Relaxed structures: Mg8Pd2Sn3

One point defect at a time was put into Mg8Pd2Sn3: Mg vacancy (9-fold site); Mg vacancy (7-fold site). The perfect cell has 26 atoms. Its lattice was held, and the atoms relaxed.

Mg8Pd2Sn3 (Cmmm), relaxed in PBEsol (our DFT code):
{"group": "Cmmm", "cell": {"a": 8.676, "b": 13.723, "c": 4.792}, "sites": [["Mg", "4i", 0, 0.1786, 0], ["Mg", "4i", 0, 0.3802, 0], ["Mg", "8q", 0.2109, 0.1401, 0.5], ["Pd", "4j", 0, 0.2862, 0.5], ["Sn", "2c", 0, 0.5, 0.5], ["Sn", "4g", 0.1903, 0, 0]]}

Mg8Pd2Sn3 (Cmmm), relaxed in LDA (SIESTA):
{"group": "Cmmm", "cell": {"a": 8.557, "b": 13.679, "c": 4.764}, "sites": [["Mg", "4i", 0, 0.1808, 0], ["Mg", "4i", 0, 0.3812, 0], ["Mg", "8q", 0.2093, 0.1402, 0.5], ["Pd", "4j", 0, 0.2863, 0.5], ["Sn", "2c", 0, 0.5, 0.5], ["Sn", "4g", 0.1879, 0, 0]]}

A neutral Mg vacancy (9-fold site) in Mg8Pd2Sn3 (Cmmm), 26-atom cell, relaxed in r2SCAN (our DFT code):
25
Lattice="-8.8186 0 0 4.4093 -6.8526 4.7833 4.4093 6.8526 4.7833" pbc="T T T"
Sn -4.409 -0.073 2.098
Mg -1.897 -1.832 2.417
Mg 1.897 -1.832 2.417
Mg -1.892 1.997 2.431
Mg 1.892 1.997 2.431
Pd -4.409 3.066 2.405
Pd -4.409 -2.88 2.528
Sn -2.55 -6.798 4.783
Sn 2.55 -6.798 4.783
Mg 0 -4.989 4.783
Mg 4.409 -4.402 4.783
Mg 0 -2.247 4.783
Mg 4.409 -1.483 4.783
Sn -1.602 0.179 4.783
Sn 1.602 0.179 4.783
Mg 4.409 1.662 4.783
Mg 0 3.126 4.783
Mg 4.409 4.541 4.783
Pd 4.409 -2.88 7.038
Mg -1.897 -1.832 7.15
Mg 1.897 -1.832 7.15
Mg -1.892 1.997 7.135
Mg 1.892 1.997 7.135
Pd 4.409 3.066 7.161
Sn 4.409 -0.073 7.468

A neutral Mg vacancy (9-fold site) in Mg8Pd2Sn3 (Cmmm), 26-atom cell, relaxed in PBEsol (our DFT code):
25
Lattice="-8.6763 0 0 4.3381 -6.8617 4.7918 4.3381 6.8617 4.7918" pbc="T T T"
Sn -4.338 -0.075 2.107
Mg -1.83 -1.845 2.422
Mg 1.83 -1.845 2.422
Pd -4.338 3.009 2.41
Mg -1.807 1.995 2.476
Mg 1.807 1.995 2.476
Pd -4.338 -2.847 2.559
Sn -2.541 -6.827 4.792
Sn 2.541 -6.827 4.792
Mg 0 -5.036 4.792
Mg 4.338 -4.386 4.792
Mg 0 -2.321 4.792
Mg 4.338 -1.469 4.792
Sn -1.555 0.15 4.792
Sn 1.555 0.15 4.792
Mg 4.338 1.629 4.792
Mg 0 3.521 4.792
Mg 4.338 4.476 4.792
Pd 4.338 -2.847 7.025
Mg -1.807 1.995 7.108
Mg 1.807 1.995 7.108
Mg -1.83 -1.845 7.161
Mg 1.83 -1.845 7.161
Pd 4.338 3.009 7.173
Sn 4.338 -0.075 7.477

A neutral Mg vacancy (9-fold site) in Mg8Pd2Sn3 (Cmmm), 26-atom cell, relaxed in LDA (SIESTA):
25
Lattice="-8.5574 0 0 4.2787 -6.8397 4.7639 4.2787 6.8397 4.7639" pbc="T T T"
Sn -4.279 -0.06 2.125
Mg -1.786 -1.853 2.405
Mg 1.786 -1.853 2.405
Pd -4.279 2.974 2.398
Mg -1.751 1.996 2.494
Mg 1.751 1.996 2.494
Pd -4.279 -2.835 2.556
Sn -2.547 -6.811 4.764
Sn 2.547 -6.811 4.764
Mg 0 -5.05 4.764
Mg 4.279 -4.356 4.764
Mg 0 -2.36 4.764
Mg 4.279 -1.462 4.764
Sn -1.53 0.12 4.764
Sn 1.53 0.12 4.764
Mg 4.279 1.603 4.764
Mg 0 3.742 4.764
Mg 4.279 4.42 4.764
Pd 4.279 -2.835 6.972
Mg -1.751 1.996 7.034
Mg 1.751 1.996 7.034
Mg -1.786 -1.853 7.123
Mg 1.786 -1.853 7.123
Pd 4.279 2.974 7.13
Sn 4.279 -0.06 7.403

A neutral Mg vacancy (7-fold site) in Mg8Pd2Sn3 (Cmmm), 26-atom cell, relaxed in r2SCAN (our DFT code) (doubtful: the result may have an error that comes from the set-up or the analysis):
25
Lattice="-8.8186 0 0 4.4093 -6.8526 4.7833 4.4093 6.8526 4.7833" pbc="T T T"
Pd -4.388 -2.932 2.392
Mg 1.861 -2.122 2.392
Mg -1.919 -1.802 2.392
Sn -5.106 0.151 2.392
Mg -1.934 1.872 2.392
Pd -4.474 2.903 2.392
Mg 0.198 2.451 4.577
Mg -4.232 -1.584 4.703
Sn 2.821 -6.826 4.786
Mg 0.302 -5.227 4.788
Mg -0.113 -2.463 4.775
Sn -1.589 0.027 4.781
Sn 1.689 -0.045 4.824
Mg -4.108 1.625 4.778
Mg 4.296 4.389 4.792
Mg 0.177 5.269 4.864
Mg -4.211 -4.402 4.99
Pd 4.287 -2.797 7.175
Mg -1.979 -1.96 7.175
Mg 1.763 -2.014 7.175
Sn 4.161 0.019 7.175
Mg -1.747 1.821 7.175
Mg 1.869 2.025 7.175
Pd 4.411 2.895 7.175
Sn 1.689 -0.045 9.526

A neutral Mg vacancy (7-fold site) in Mg8Pd2Sn3 (Cmmm), 26-atom cell, relaxed in PBEsol (our DFT code) (doubtful: the result may have an error that comes from the set-up or the analysis):
25
Lattice="-8.6763 0 0 4.3381 -6.8617 4.7918 4.3381 6.8617 4.7918" pbc="T T T"
Pd -4.315 -2.894 2.396
Mg 1.787 -2.099 2.396
Mg -1.875 -1.781 2.396
Sn -4.963 0.12 2.396
Mg -1.907 1.91 2.396
Pd -4.462 2.876 2.396
Mg 0.321 2.468 4.5
Mg -4.188 -1.598 4.723
Sn -2.668 6.784 4.748
Sn 2.807 -6.809 4.788
Mg 0.264 -5.248 4.797
Mg -0.16 -2.509 4.781
Sn 1.67 -0.077 4.836
Sn -1.531 0.053 4.796
Mg -4.075 1.614 4.786
Mg 4.178 4.353 4.803
Mg 0.151 5.263 4.86
Mg -4.017 -4.393 5.084
Pd 4.21 -2.77 7.188
Mg 1.67 -2.011 7.188
Mg -1.937 -1.94 7.188
Sn 4.105 0.019 7.188
Mg -1.693 1.865 7.188
Mg 1.795 2.008 7.188
Pd 4.323 2.877 7.188

A neutral Mg vacancy (7-fold site) in Mg8Pd2Sn3 (Cmmm), 26-atom cell, relaxed in LDA (SIESTA) (doubtful: the result may have an error that comes from the set-up or the analysis):
25
Lattice="-8.5574 0 0 4.2787 -6.8397 4.7639 4.2787 6.8397 4.7639" pbc="T T T"
Pd -4.253 -2.874 2.382
Mg 1.753 -2.077 2.382
Mg -1.829 -1.767 2.382
Sn -4.874 0.116 2.382
Mg -1.879 1.895 2.382
Pd -4.394 2.867 2.382
Mg 0.316 2.471 4.474
Mg -4.142 -1.595 4.7
Sn -2.636 6.768 4.716
Sn 2.769 -6.793 4.75
Mg 0.254 -5.236 4.762
Mg -0.146 -2.515 4.754
Sn 1.643 -0.072 4.812
Sn -1.51 0.047 4.778
Mg -4.025 1.604 4.766
Mg 4.133 4.324 4.774
Mg 0.137 5.245 4.828
Mg -3.963 -4.369 5.053
Pd 4.137 -2.774 7.146
Mg -1.914 -1.969 7.146
Mg 1.628 -2.002 7.146
Sn 4.049 0.018 7.146
Mg -1.654 1.874 7.146
Mg 1.766 2.02 7.146
Pd 4.269 2.881 7.146
